Relaxed structures: VAu3

In VAu3, every Au atom was replaced by Cu, Zn or Ag. Each began in the structure of VAu3, and the atoms and the lattice relaxed within its symmetry.

VCu3 (P63/mmc), spin-polarized, relaxed in r2SCAN (VASP):
{"group": "P6_3/mmc", "cell": {"a": 5.256, "c": 4.175}, "sites": [["Cu", "6h", 0.1633, 0.3267, 0.75], ["V", "2c", "1/3", "2/3", 0.25]]}

VZn3 (P63/mmc), spin-polarized, relaxed in r2SCAN (VASP):
{"group": "P6_3/mmc", "cell": {"a": 5.456, "c": 4.369}, "sites": [["V", "2c", "1/3", "2/3", 0.25], ["Zn", "6h", 0.1666, 0.3332, 0.75]]}

VZn3 (P63/mmc), spin-polarized, relaxed in PBEsol (VASP):
{"group": "P6_3/mmc", "cell": {"a": 5.394, "c": 4.276}, "sites": [["V", "2c", "1/3", "2/3", 0.25], ["Zn", "6h", 0.1675, 0.3351, 0.75]]}

VAg3 (P63/mmc), spin-polarized, relaxed in PBEsol (VASP):
{"group": "P6_3/mmc", "cell": {"a": 5.74, "c": 4.607}, "sites": [["Ag", "6h", 0.168, 0.3359, 0.75], ["V", "2c", "1/3", "2/3", 0.25]]}

VZn3 (P63/mmc), held on the lattice of VAu3, spin-polarized, relaxed in r2SCAN (VASP):
{"group": "P6_3/mmc", "cell": {"a": 5.815, "c": 4.666}, "sites": [["V", "2c", "1/3", "2/3", 0.25], ["Zn", "6h", 0.1674, 0.3348, 0.75]]}

VZn3 (P63/mmc), held on the lattice of VAu3, spin-polarized, relaxed in PBEsol (VASP):
{"group": "P6_3/mmc", "cell": {"a": 5.754, "c": 4.586}, "sites": [["V", "2c", "1/3", "2/3", 0.25], ["Zn", "6h", 0.1692, 0.3383, 0.75]]}
